Relaxed structures: SrLaPd4As4

Films of SrLaPd4As4 with (010) faces were cut to different thicknesses. Each has the bulk's composition, and bare surfaces. Indices refer to the conventional cell of the ordered crystal (C2/m). On the tetragonal axes of the simpler crystal in which Sr and La aren't told apart, (010) is of the type {100}. The in-plane lattice was held at the bulk's, and all atoms relaxed.

The (010) surface of SrLaPd4As4 (C2/m), 4.3 Å film, relaxed in PBEsol (VASP):
20
Lattice="11.1706 0.0002 0 -3.3373 7.9672 0 0 0 15.1585" pbc="T T F"
As 9.009 1.446 6.258
As 0.44 2.529 6.285
As 7.394 5.438 6.285
As -1.175 6.521 6.258
Sr 5.585 0 6.631
Pd 2.337 0.993 6.705
Pd 5.496 6.975 6.705
Pd 7.226 3.044 6.768
Pd 0.607 4.923 6.768
La 3.917 3.984 7.042
La 0 0 8.117
Pd 7.861 0.94 8.39
Pd -0.028 7.028 8.39
Pd 1.579 2.991 8.454
Sr -1.669 3.984 8.528
Pd 6.254 4.976 8.454
As 3.477 1.455 8.873
As 6.079 2.538 8.901
As 1.755 5.429 8.901
As 4.356 6.513 8.873

The (010) surface of SrLaPd4As4 (C2/m), 6.5 Å film, relaxed in PBEsol (VASP):
30
Lattice="11.1706 0.0002 0 -3.3373 7.9672 0 0 0 17.3171" pbc="T T F"
As 0.364 2.495 6.315
As 7.469 5.472 6.315
As 9.205 1.508 6.353
As -1.372 6.46 6.353
Sr 5.585 0 6.577
Pd 2.202 0.911 6.699
Pd 7.303 3.04 6.688
Pd 0.53 4.928 6.688
Pd 5.631 7.057 6.699
La 3.917 3.984 6.776
La 0 0 8.659
Pd 8.019 1.011 8.659
As 3.529 1.517 8.659
As 5.972 2.552 8.659
Pd 1.431 2.926 8.659
Sr -1.669 3.984 8.659
Pd 6.403 5.041 8.659
As 1.861 5.416 8.659
As 4.304 6.45 8.659
Pd -0.186 6.957 8.659
La 3.917 3.984 10.541
Pd 2.202 0.911 10.618
Pd 7.303 3.04 10.629
Pd 0.53 4.928 10.629
Pd 5.631 7.057 10.618
Sr 5.585 0 10.74
As 9.205 1.508 10.964
As 0.364 2.495 11.002
As 7.469 5.472 11.002
As -1.372 6.46 10.964

The (010) surface of SrLaPd4As4 (C2/m), 8.6 Å film, relaxed in PBEsol (VASP):
40
Lattice="11.1706 0.0002 0 -3.3373 7.9672 0 0 0 19.4756" pbc="T T F"
As 9.199 1.56 6.322
As 0.382 2.471 6.278
As 7.452 5.497 6.278
As -1.366 6.408 6.322
Sr 5.585 0 6.611
Pd 2.167 0.852 6.727
Pd 7.285 3.088 6.702
Pd 0.548 4.879 6.702
Pd 5.667 7.115 6.727
La 3.917 3.984 6.826
Pd 7.953 1.061 8.523
Pd -0.12 6.907 8.523
La 0 0 8.65
Pd 1.528 2.897 8.557
Pd 6.305 5.071 8.557
As 3.583 1.467 8.682
As 5.94 2.573 8.702
Sr -1.669 3.984 8.666
As 1.893 5.395 8.702
As 4.25 6.5 8.682
Sr 5.585 0 10.81
As 9.147 1.411 10.773
As 0.334 2.517 10.794
La 3.917 3.984 10.826
As 7.5 5.451 10.794
As -1.314 6.556 10.773
Pd 2.388 1.087 10.919
Pd 5.445 6.88 10.919
Pd 7.134 2.923 10.953
Pd 0.699 5.044 10.953
La 0 0 12.65
Pd 1.75 3.132 12.749
Pd 6.083 4.836 12.749
Pd 7.802 0.896 12.773
Pd 0.031 7.072 12.773
Sr -1.669 3.984 12.864
As 3.535 1.513 13.198
As 5.888 2.424 13.154
As 1.945 5.543 13.154
As 4.298 6.454 13.198
